Relaxed structures: PbCdS2

One point defect at a time was put into PbCdS2: S vacancy (site 6 of 6); Pb vacancy (site 3 of 3); S-on-Pb antisite (site 3 of 3). The perfect cell has 24 atoms. Its lattice was held, and the atoms relaxed.

PbCdS2 (P1), relaxed in r2SCAN:
24
Lattice="-2.3331 4.0354 6.5988 2.3331 4.0354 -6.5988 -8.174 -2.0177 -6.6016" pbc="T T T"
Cd -3.553 2.017 -9.942
Pb -6.915 4.034 -9.861
S -5.741 2.019 -8.098
Cd -4.698 0 -6.594
Cd -8.068 2.018 -6.575
Pb -1.221 2.017 -6.64
Cd -4.698 4.036 -6.594
S -6.915 0.005 -5.03
S -3.691 2.016 -4.968
S -6.915 4.04 -5.03
S 0.09 4.035 -5.035
S -3.691 6.052 -4.968
Pb -2.373 0.002 -3.288
Cd -5.887 2.017 -3.343
Pb -9.248 4.034 -3.262
Pb -2.373 4.037 -3.288
S -4.917 -0.002 -1.789
S -4.917 4.033 -1.789
S -8.074 2.019 -1.499
S -1.049 2.016 -1.488
S -1.049 6.051 -1.488
Cd -10.401 2.018 0.024
Pb -3.555 2.017 -0.041
S -2.243 4.035 1.564

PbCdS2 (P1), relaxed in r2SCAN+rVV10:
24
Lattice="-2.3205 4.0153 6.5618 2.3205 4.0153 -6.5618 -8.1334 -2.0076 -6.5659" pbc="T T T"
Cd -3.549 2.007 -9.889
Pb -6.882 4.014 -9.808
S -5.708 2.009 -8.054
Cd -4.667 0 -6.555
Pb -1.227 2.007 -6.607
Cd -4.667 4.016 -6.555
Cd -8.027 2.008 -6.539
S -6.879 0.004 -5.005
S -6.879 4.019 -5.005
S 0.09 4.015 -5.008
S -3.675 2.007 -4.938
S -3.675 6.022 -4.938
Pb -2.354 0.002 -3.267
Cd -5.869 2.007 -3.327
Pb -2.354 4.017 -3.267
Pb -9.203 4.014 -3.246
S -4.892 -0.002 -1.78
S -4.892 4.013 -1.78
S -8.028 2.009 -1.492
S -1.043 2.006 -1.478
S -1.043 6.022 -1.478
Cd -10.348 2.008 0.023
Pb -3.547 2.007 -0.045
S -2.23 4.015 1.554

A neutral S vacancy (site 6 of 6) in PbCdS2 (P1), 24-atom cell, relaxed in r2SCAN:
23
Lattice="-2.3331 4.0354 6.5988 2.3331 4.0354 -6.5988 -8.174 -2.0177 -6.6016" pbc="T T T"
Pb -6.844 4.061 -9.771
S -5.889 2.033 -8.02
Pb -1.203 2.039 -6.653
Cd -4.76 4.12 -6.593
Cd -7.832 1.349 -6.208
S -3.76 2.087 -5.126
S 0.271 4.177 -4.947
S -6.857 4.385 -4.846
Cd -6.148 1.514 -4.002
Pb -2.372 0.03 -3.31
Pb -2.311 4.022 -3.271
Pb -9.196 4.062 -3.225
Cd -5.757 5.973 -3.22
S -5.237 0.095 -2.012
S -4.689 4.115 -1.686
S -1.096 6.125 -1.69
S -1.039 2.096 -1.43
S -8.248 2.203 -1.214
Cd -6.814 4.066 -0.103
Pb -3.52 2.009 -0.024
Cd -0.013 7.879 -0.001
S -2.405 4.083 1.529
S -5.965 2.131 1.643

A neutral S vacancy (site 6 of 6) in PbCdS2 (P1), 24-atom cell, relaxed in PBEsol:
23
Lattice="-2.3075 3.9977 6.5166 2.3075 3.9977 -6.5166 -8.0699 -1.9988 -6.5143" pbc="T T T"
S -5.809 2.013 -7.871
Pb -1.186 2.019 -6.586
Cd -4.692 4.071 -6.491
Cd -7.76 1.403 -6.101
S -3.714 2.064 -5.024
S 0.23 4.109 -4.911
S -6.787 4.368 -4.811
Cd -6.07 1.534 -3.878
Pb -2.322 0.033 -3.255
Pb -9.035 0.035 -3.167
Pb -9.097 4.03 -3.192
Pb -2.279 3.981 -3.249
Cd -5.698 5.924 -3.168
S -5.112 0.076 -1.935
S -4.664 4.042 -1.689
S -1.078 6.051 -1.662
S -1.022 2.063 -1.405
S -8.111 2.145 -1.26
Cd -6.75 4.034 -0.095
Pb -3.508 1.989 -0.032
Cd -0.009 7.828 -0.039
S -2.307 4.035 1.521
S -5.921 2.111 1.618

A neutral S vacancy (site 6 of 6) in PbCdS2 (P1), 24-atom cell, relaxed in r2SCAN+rVV10:
23
Lattice="-2.3205 4.0153 6.5618 2.3205 4.0153 -6.5618 -8.1334 -2.0076 -6.5659" pbc="T T T"
S -5.843 2.025 -7.977
Pb -1.197 2.031 -6.629
Cd -4.726 4.098 -6.549
Cd -7.803 1.385 -6.165
S -3.734 2.071 -5.08
S 0.257 4.141 -4.931
S -6.83 4.352 -4.836
Cd -6.122 1.544 -3.947
Pb -2.354 0.028 -3.279
Pb -2.3 3.998 -3.262
Pb -9.115 0.034 -3.18
Pb -9.164 4.04 -3.216
Cd -5.759 5.947 -3.191
S -5.182 0.097 -1.983
S -4.684 4.073 -1.692
S -1.075 6.072 -1.669
S -1.031 2.083 -1.416
S -8.187 2.176 -1.239
Cd -6.796 4.049 -0.092
Pb -3.524 1.993 -0.033
Cd -0.008 7.852 -0.017
S -2.373 4.059 1.521
S -5.951 2.119 1.64

A neutral Pb vacancy (site 3 of 3) in PbCdS2 (P1), 24-atom cell, relaxed in r2SCAN:
23
Lattice="-2.3331 4.0354 6.5988 2.3331 4.0354 -6.5988 -8.174 -2.0177 -6.6016" pbc="T T T"
Pb -6.988 0.041 -9.838
Pb -6.973 3.991 -9.843
S -5.831 2.069 -8.09
Pb -1.275 2.003 -6.673
Cd -8.137 2.015 -6.638
Cd -8.163 6.052 -6.586
Cd -4.69 4.047 -6.505
S -3.707 1.978 -5.051
S -6.918 4.036 -4.959
S 0.176 4.064 -4.995
S -6.982 -0.011 -4.895
Cd -5.861 2.066 -3.362
Cd -5.784 6.004 -3.411
Pb -2.383 0.012 -3.322
S -4.821 -0.027 -1.769
S -4.965 4.082 -1.718
S -8.07 1.925 -1.587
S -1.004 1.965 -1.471
S -0.98 6.097 -1.494
Pb -3.552 2.034 -0.088
Cd -6.97 4.038 0.032
S -6.038 2.073 1.522
S -2.167 4.012 1.599

A neutral Pb vacancy (site 3 of 3) in PbCdS2 (P1), 24-atom cell, relaxed in PBEsol:
23
Lattice="-2.3075 3.9977 6.5166 2.3075 3.9977 -6.5166 -8.0699 -1.9988 -6.5143" pbc="T T T"
Pb -6.885 0.036 -9.715
Pb -6.875 3.96 -9.722
S -5.705 2.042 -8.022
Pb -1.246 1.993 -6.569
Cd -8.056 -1.981 -6.506
Cd -8.014 1.99 -6.547
Cd -4.603 4.003 -6.427
S -3.66 1.954 -4.955
S 0.168 4.003 -4.951
S -6.871 0.016 -4.918
S -6.82 3.999 -4.909
Pb -2.331 0.004 -3.266
Cd -5.791 2.044 -3.312
Cd -5.747 5.95 -3.334
S -4.804 -0.018 -1.759
S -4.91 4.022 -1.675
S -7.956 1.935 -1.546
S -1.005 1.962 -1.474
S -0.977 6.046 -1.449
Pb -3.54 2.009 -0.079
Cd -6.885 3.983 0.065
S -5.959 2.025 1.551
S -2.183 3.99 1.561

A neutral Pb vacancy (site 3 of 3) in PbCdS2 (P1), 24-atom cell, relaxed in r2SCAN+rVV10:
23
Lattice="-2.3205 4.0153 6.5618 2.3205 4.0153 -6.5618 -8.1334 -2.0076 -6.5659" pbc="T T T"
Pb -6.954 0.039 -9.786
Pb -6.943 3.973 -9.793
S -5.767 2.053 -8.079
Cd -8.118 -1.999 -6.557
Cd -8.08 2.001 -6.593
Pb -1.261 1.996 -6.627
Cd -4.65 4.024 -6.474
S -3.678 1.973 -5.004
S 0.164 4.032 -4.971
S -6.938 0.004 -4.918
S -6.886 4.009 -4.943
Cd -5.783 5.977 -3.372
Pb -2.363 0.007 -3.299
Cd -5.828 2.055 -3.341
S -4.824 -0.019 -1.766
S -4.931 4.049 -1.7
S -8.029 1.934 -1.568
S -1.009 1.974 -1.48
S -0.982 6.059 -1.481
Pb -3.553 2.023 -0.085
Cd -6.937 4.006 0.049
S -5.999 2.04 1.548
S -2.179 4.002 1.583

A neutral S-on-Pb antisite (site 3 of 3) in PbCdS2 (P1), 24-atom cell, relaxed in r2SCAN:
24
Lattice="-2.3331 4.0354 6.5988 2.3331 4.0354 -6.5988 -8.174 -2.0177 -6.6016" pbc="T T T"
Pb -6.965 0.049 -9.963
Pb -6.958 3.984 -9.961
Cd -3.589 1.966 -9.838
S -5.816 2.07 -8.079
Cd -4.916 -0.026 -6.758
Cd -4.778 4.029 -6.651
Cd -8.112 2.073 -6.611
S 0.416 4.003 -5.177
S -6.642 0.006 -4.92
S -6.889 3.902 -4.915
S -3.535 2.43 -4.736
S -3.675 5.703 -4.665
S -2.696 4.09 -3.783
Cd -5.869 2.05 -3.276
Pb -2.259 0.039 -3.165
S -4.858 0.024 -1.729
S -1.042 6.07 -1.63
S -1.092 2.033 -1.507
S -5.11 4.028 -1.458
S -8.142 1.928 -1.437
Cd -10.407 2.01 -0.141
Pb -3.491 6.044 -0.108
Pb -3.501 2.008 -0.049
S -2.174 4.054 1.536

A neutral S-on-Pb antisite (site 3 of 3) in PbCdS2 (P1), 24-atom cell, relaxed in PBEsol:
24
Lattice="-2.3075 3.9977 6.5166 2.3075 3.9977 -6.5166 -8.0699 -1.9988 -6.5143" pbc="T T T"
Pb -6.871 0.046 -9.81
Pb -6.854 3.948 -9.834
Cd -3.549 1.95 -9.739
S -5.729 2.052 -7.968
Cd -4.838 -0.02 -6.655
Cd -4.692 3.996 -6.554
Cd -8.011 2.042 -6.524
S 0.385 3.966 -5.12
S -6.571 0.034 -4.855
S -6.779 3.891 -4.862
S -3.461 2.401 -4.651
S -3.58 5.653 -4.593
S -2.629 4.047 -3.644
Pb -2.241 0.035 -3.158
Cd -5.799 2.038 -3.242
S -4.822 0.016 -1.711
S -1.042 5.972 -1.631
S -1.076 2.031 -1.507
S -5.041 3.985 -1.457
S -8.047 1.919 -1.408
Cd -10.312 1.967 -0.166
Pb -3.469 5.992 -0.102
Pb -3.484 1.987 -0.049
S -2.159 4.014 1.524

A neutral S-on-Pb antisite (site 3 of 3) in PbCdS2 (P1), 24-atom cell, relaxed in r2SCAN+rVV10:
24
Lattice="-2.3205 4.0153 6.5618 2.3205 4.0153 -6.5618 -8.1334 -2.0076 -6.5659" pbc="T T T"
Pb -6.936 0.047 -9.894
Pb -6.925 3.964 -9.902
Cd -3.585 1.955 -9.788
S -5.776 2.056 -8.042
Cd -4.866 -0.021 -6.702
Cd -8.066 2.041 -6.567
Cd -4.742 4.011 -6.619
S 0.4 3.986 -5.145
S -6.627 0.023 -4.91
S -6.852 3.908 -4.907
S -3.525 2.407 -4.703
S -3.652 5.683 -4.643
S -2.678 4.068 -3.748
Cd -5.853 2.049 -3.253
Pb -2.249 0.034 -3.162
S -4.845 0.018 -1.727
S -1.038 6.023 -1.62
S -1.086 2.027 -1.505
S -5.069 4.006 -1.458
S -8.09 1.931 -1.443
Cd -10.347 1.989 -0.13
Pb -3.476 6.017 -0.104
Pb -3.492 1.992 -0.046
S -2.172 4.031 1.532
